Relaxed structures: CoGaGe

In CoGaGe, one Co atom in 8 was replaced by Al, Fe or Ir. All runs used one cell of 24 atoms, in which the atoms and the lattice relaxed.

CoGaGe (Pnma), relaxed in r2SCAN:
{"group": "Pnma", "cell": {"a": 7.765, "b": 3.991, "c": 5.571}, "sites": [["Co", "4c", 0.1142, 0.25, 0.0043], ["Ga", "4c", 0.1227, 0.75, 0.2768], ["Ge", "4c", 0.1385, 0.75, 0.7546]]}

CoGaGe (Pnma), relaxed in HSE06:
{"group": "Pnma", "cell": {"a": 7.698, "b": 3.993, "c": 5.572}, "sites": [["Co", "4c", 0.1167, 0.25, 0.0072], ["Ga", "4c", 0.12, 0.75, 0.278], ["Ge", "4c", 0.1411, 0.75, 0.7634]]}

Al substituting for Co in CoGaGe (Pnma), 1 in 8, relaxed in r2SCAN:
24
Lattice="-0.0048 4.0052 5.6406 -0.0048 -4.0052 5.6406 7.8503 0 -0.0066" pbc="T T T"
Ge 2.946 1.001 1.442
Ge 6.668 1.001 1.553
Ga 0.898 -1.152 1.67
Co 3.037 -1.014 2.829
Co 4.797 1.001 2.969
Ga 6.892 1.001 4.118
Ge 5.019 -1.048 4.211
Ge 1.058 -0.889 4.15
Ge 1.058 2.892 4.15
Ga 3.066 -3.004 4.385
Ga 2.941 1.001 4.391
Co 7.053 -1.151 5.619
Co 0.891 1.001 5.642
Co 7.053 3.154 5.619
Al 0.82 -3.004 5.681
Ga 4.899 -1.042 6.877
Ga 4.899 3.044 6.877
Ge 6.764 1.001 6.976
Ge 2.808 1.001 7.055
Ga 0.893 -0.851 7.31
Co 4.782 1.001 8.261
Co 3.033 -0.988 8.469
Ga 6.804 1.001 9.549
Ge 5.014 -0.954 9.851

Al substituting for Co in CoGaGe (Pnma), 1 in 8, relaxed in PBEsol:
24
Lattice="-0.0044 3.9966 5.6434 -0.0044 -3.9966 5.6434 7.8211 0 -0.006" pbc="T T T"
Ge 2.916 0.999 1.475
Ge 6.623 0.999 1.527
Ga 0.877 -1.155 1.684
Co 3.029 -1.011 2.838
Co 4.785 0.999 2.959
Ga 6.878 0.999 4.103
Ge 5.018 -1.049 4.196
Ge 1.07 -0.879 4.168
Ge 1.07 2.877 4.168
Ga 3.067 -2.997 4.401
Ga 2.967 0.999 4.431
Co 7.019 -1.14 5.616
Co 7.019 3.138 5.616
Al 0.82 -2.997 5.69
Co 0.882 0.999 5.656
Ga 4.856 -1.034 6.864
Ge 6.707 0.999 6.943
Ga 4.856 3.032 6.864
Ge 2.797 0.999 7.07
Ga 0.873 -0.843 7.328
Co 4.771 0.999 8.279
Co 3.024 -0.987 8.482
Ga 6.817 0.999 9.528
Ge 5.013 -0.95 9.839

Al substituting for Co in CoGaGe (Pnma), 1 in 8, relaxed in HSE06:
24
Lattice="-0.0112 4.0138 5.6339 -0.0112 -4.0138 5.6339 7.7954 0 -0.0155" pbc="T T T"
Ge 2.923 1.003 1.469
Ge 6.586 1.003 1.526
Ga 0.849 -1.154 1.69
Co 3 -1.026 2.839
Co 4.767 1.003 2.994
Ge 5.011 -1.062 4.143
Ga 6.872 1.003 4.094
Ge 1.055 -0.89 4.179
Ge 1.055 2.897 4.179
Ga 3.082 -3.01 4.396
Ga 2.925 1.003 4.389
Co 6.982 -1.198 5.594
Co 0.904 1.003 5.649
Co 6.982 3.205 5.594
Al 0.812 -3.01 5.685
Ga 4.84 -1.044 6.859
Ge 6.696 1.003 6.9
Ga 4.84 3.051 6.859
Ge 2.739 1.003 7.115
Ga 0.838 -0.853 7.324
Co 4.755 1.003 8.189
Co 2.989 -0.981 8.473
Ga 6.784 1.003 9.478
Ge 5 -0.945 9.777

Fe substituting for Co in CoGaGe (Pnma), 1 in 8, relaxed in r2SCAN:
24
Lattice="0.0004 3.9949 5.5817 0.0004 -3.9949 5.5817 7.7647 0 0.0006" pbc="T T T"
Ga 0.971 -1.035 1.528
Ge 2.752 0.999 1.484
Co 4.78 0.999 2.683
Co 2.997 -0.999 2.823
Ga 6.758 0.999 4.056
Ge 1.097 -1.012 4.241
Ge 4.96 -0.989 4.153
Ge 1.097 3.009 4.241
Ga 2.877 -2.996 4.306
Ga 2.975 0.999 4.357
Co 6.868 -0.985 5.548
Co 6.868 2.982 5.548
Co 0.869 0.999 5.557
Fe 0.893 -2.996 5.662
Ga 4.841 -0.957 6.835
Ga 4.841 2.954 6.835
Ge 6.66 -2.996 6.895
Ge 2.841 0.999 6.962
Ge 6.706 0.999 6.986
Ga 0.971 -0.962 7.11
Co 2.997 -0.999 8.404
Co 4.764 0.999 8.415
Ga 6.847 0.999 9.609
Ge 4.96 -1.008 9.734

Fe substituting for Co in CoGaGe (Pnma), 1 in 8, relaxed in PBEsol:
24
Lattice="-0.001 3.9882 5.5651 -0.001 -3.9882 5.5651 7.7457 0 -0.0014" pbc="T T T"
Ge 2.745 0.997 1.474
Ga 0.942 -1.019 1.553
Co 4.759 0.997 2.69
Co 2.996 -0.997 2.817
Ga 6.781 0.997 4.014
Ge 4.961 -0.991 4.126
Ge 1.104 -1.008 4.238
Ge 1.104 3.002 4.238
Ga 2.906 -2.991 4.321
Ga 2.97 0.997 4.353
Co 6.855 -0.986 5.528
Co 6.855 2.98 5.528
Fe 0.884 -2.991 5.633
Co 0.871 0.997 5.567
Ga 4.802 -0.971 6.785
Ga 4.802 2.965 6.785
Ge 6.64 -2.991 6.878
Ge 6.661 0.997 6.929
Ge 2.804 0.997 6.976
Ga 0.941 -0.975 7.118
Co 2.995 -0.997 8.383
Co 4.754 0.997 8.359
Ga 6.834 0.997 9.564
Ge 4.96 -1.003 9.691

Fe substituting for Co in CoGaGe (Pnma), 1 in 8, relaxed in HSE06:
24
Lattice="0.0036 3.9903 5.5978 0.0036 -3.9903 5.5978 7.7028 0 0.0051" pbc="T T T"
Ga 0.954 -1.049 1.524
Ge 2.702 0.998 1.555
Co 4.769 0.998 2.663
Co 2.95 -0.994 2.844
Ge 4.945 -0.991 4.11
Ga 6.689 0.998 4.094
Ga 2.849 -2.993 4.317
Ge 1.12 -1.012 4.315
Ge 1.12 3.008 4.315
Ga 2.996 0.998 4.393
Co 6.79 -0.991 5.548
Co 6.79 2.986 5.548
Co 0.858 0.998 5.557
Fe 0.909 -2.993 5.715
Ge 6.574 -2.993 6.842
Ga 4.796 -0.933 6.864
Ga 4.796 2.928 6.864
Ge 2.82 0.998 6.985
Ge 6.662 0.998 7.014
Ga 0.957 -0.946 7.122
Co 2.954 -1.001 8.442
Co 4.723 0.998 8.458
Ga 6.85 0.998 9.611
Ge 4.949 -1.004 9.708

Ir substituting for Co in CoGaGe (Pnma), 1 in 8, relaxed in r2SCAN:
24
Lattice="0.0008 4.0385 5.6096 0.0008 -4.0385 5.6096 7.847 0 0.0011" pbc="T T T"
Ge 2.836 1.01 1.6
Co 3.074 -1.011 2.836
Co 4.857 1.01 2.77
Ga 6.799 1.01 4.124
Ga 2.93 -3.029 4.24
Ge 5.021 -1.021 4.173
Ge 1.085 -0.938 4.191
Ge 1.085 2.957 4.191
Ga 3.019 1.01 4.407
Co 0.849 1.01 5.55
Co 6.915 -1.011 5.587
Co 6.915 3.03 5.587
Ir 0.932 -3.029 5.714
Ge 6.628 -3.029 6.925
Ga 4.899 -0.963 6.883
Ga 4.899 2.983 6.883
Ge 2.89 1.01 6.965
Ge 6.778 1.01 7.001
Ga 0.975 -0.874 7.181
Ga 0.975 2.893 7.181
Co 3.075 -1.008 8.445
Co 4.829 1.01 8.426
Ga 6.896 1.01 9.609
Ge 5.022 -0.998 9.782

Ir substituting for Co in CoGaGe (Pnma), 1 in 8, relaxed in PBEsol:
24
Lattice="-0.0012 4.0341 5.5942 -0.0012 -4.0341 5.5942 7.8285 0 -0.0016" pbc="T T T"
Ga 0.949 -1.118 1.586
Ge 2.837 1.009 1.57
Co 3.065 -1.009 2.827
Co 4.832 1.009 2.784
Ga 6.825 1.009 4.08
Ge 5.016 -1.022 4.153
Ge 1.095 -0.929 4.194
Ge 1.095 2.946 4.194
Ga 2.972 -3.026 4.268
Ga 3.015 1.009 4.404
Co 6.906 -1.007 5.57
Co 0.862 1.009 5.578
Co 6.906 3.024 5.57
Ir 0.919 -3.026 5.664
Ga 4.857 -0.981 6.831
Ga 4.857 2.998 6.831
Ge 6.62 -3.026 6.924
Ge 6.726 1.009 6.939
Ge 2.85 1.009 6.989
Ga 0.948 -0.899 7.18
Co 3.064 -1.008 8.421
Co 4.815 1.009 8.366
Ga 6.867 1.009 9.57
Ge 5.015 -0.995 9.747

Ir substituting for Co in CoGaGe (Pnma), 1 in 8, relaxed in HSE06:
24
Lattice="0.0159 4.0324 5.6396 0.0159 -4.0324 5.6396 7.7709 0 0.0223" pbc="T T T"
Ge 2.785 1.008 1.701
Co 4.838 1.008 2.777
Co 3.033 -1.012 2.883
Ge 5.016 -1.022 4.14
Ga 6.739 1.008 4.168
Ga 2.911 -3.024 4.283
Ge 1.113 -0.943 4.271
Ge 1.113 2.959 4.271
Ga 3.051 1.008 4.477
Co 6.834 -1.034 5.595
Co 0.836 1.008 5.568
Co 6.834 3.05 5.595
Ir 0.953 -3.024 5.816
Ge 6.515 -3.024 6.886
Ga 4.858 -0.932 6.937
Ga 4.858 2.948 6.937
Ge 2.876 1.008 7.014
Ge 6.732 1.008 7.051
Ga 0.97 -0.852 7.226
Ga 0.97 2.868 7.226
Co 3.048 -1.004 8.523
Co 4.807 1.008 8.498
Ga 6.928 1.008 9.634
Ge 5.032 -0.994 9.779
